Relaxed structures: TiTaGe2Si2

A uniaxial stress strained TiTaGe2Si2 along [100]. Positive strain is tensile. Indices refer to the conventional cell of the ordered crystal (F222). The atoms and the rest of the lattice relaxed, so that the only stress is the imposed one.

TiTaGe2Si2 (F222), relaxed in r2SCAN (VASP):
{"group": "F222", "cell": {"a": 4.904, "b": 8.511, "c": 8.669}, "sites": [["Ge", "8f", 0, 0.1618, 0], ["Si", "8i", 0.25, 0.0963, 0.25], ["Ta", "4b", 0, 0, 0.5], ["Ti", "4d", 0.25, 0.25, 0.75]]}

TiTaGe2Si2 (F222), -0.75% uniaxial strain along [100], relaxed in r2SCAN (VASP):
{"group": "F222", "cell": {"a": 4.869, "b": 8.518, "c": 8.683}, "sites": [["Ge", "8f", 0, 0.1616, 0], ["Si", "8i", 0.25, 0.0967, 0.25], ["Ta", "4b", 0, 0, 0.5], ["Ti", "4d", 0.25, 0.25, 0.75]]}

TiTaGe2Si2 (F222), -0.75% uniaxial strain along [100], relaxed in PBEsol (VASP):
{"group": "F222", "cell": {"a": 4.849, "b": 8.435, "c": 8.673}, "sites": [["Ge", "8f", 0, 0.163, 0], ["Si", "8i", 0.25, 0.094, 0.25], ["Ta", "4b", 0, 0, 0.5], ["Ti", "4d", 0.25, 0.25, 0.75]]}

TiTaGe2Si2 (F222), -1.5% uniaxial strain along [100], relaxed in r2SCAN (VASP):
{"group": "F222", "cell": {"a": 4.832, "b": 8.525, "c": 8.697}, "sites": [["Ge", "8f", 0, 0.1615, 0], ["Si", "8i", 0.25, 0.097, 0.25], ["Ta", "4b", 0, 0, 0.5], ["Ti", "4d", 0.25, 0.25, 0.75]]}

TiTaGe2Si2 (F222), -1.5% uniaxial strain along [100], relaxed in PBEsol (VASP):
{"group": "F222", "cell": {"a": 4.812, "b": 8.442, "c": 8.688}, "sites": [["Ge", "8f", 0, 0.1629, 0], ["Si", "8i", 0.25, 0.0943, 0.25], ["Ta", "4b", 0, 0, 0.5], ["Ti", "4d", 0.25, 0.25, 0.75]]}

TiTaGe2Si2 (F222), -2.25% uniaxial strain along [100], relaxed in r2SCAN (VASP):
{"group": "F222", "cell": {"a": 4.795, "b": 8.532, "c": 8.713}, "sites": [["Ge", "8f", 0, 0.1613, 0], ["Si", "8i", 0.25, 0.0973, 0.25], ["Ta", "4b", 0, 0, 0.5], ["Ti", "4d", 0.25, 0.25, 0.75]]}

TiTaGe2Si2 (F222), -2.25% uniaxial strain along [100], relaxed in PBEsol (VASP):
{"group": "F222", "cell": {"a": 4.775, "b": 8.45, "c": 8.704}, "sites": [["Ge", "8f", 0, 0.1628, 0], ["Si", "8i", 0.25, 0.0947, 0.25], ["Ta", "4b", 0, 0, 0.5], ["Ti", "4d", 0.25, 0.25, 0.75]]}

TiTaGe2Si2 (F222), -2.25% uniaxial strain along [100], other dimensions held, relaxed in r2SCAN (VASP):
{"group": "F222", "cell": {"a": 4.795, "b": 8.51, "c": 8.669}, "sites": [["Ge", "8f", 0, 0.1615, 0], ["Si", "8i", 0.25, 0.097, 0.25], ["Ta", "4b", 0, 0, 0.5], ["Ti", "4d", 0.25, 0.25, 0.75]]}

TiTaGe2Si2 (F222), -2.25% uniaxial strain along [100], other dimensions held, relaxed in PBEsol (VASP):
{"group": "F222", "cell": {"a": 4.775, "b": 8.428, "c": 8.658}, "sites": [["Ge", "8f", 0, 0.1629, 0], ["Si", "8i", 0.25, 0.0944, 0.25], ["Ta", "4b", 0, 0, 0.5], ["Ti", "4d", 0.25, 0.25, 0.75]]}
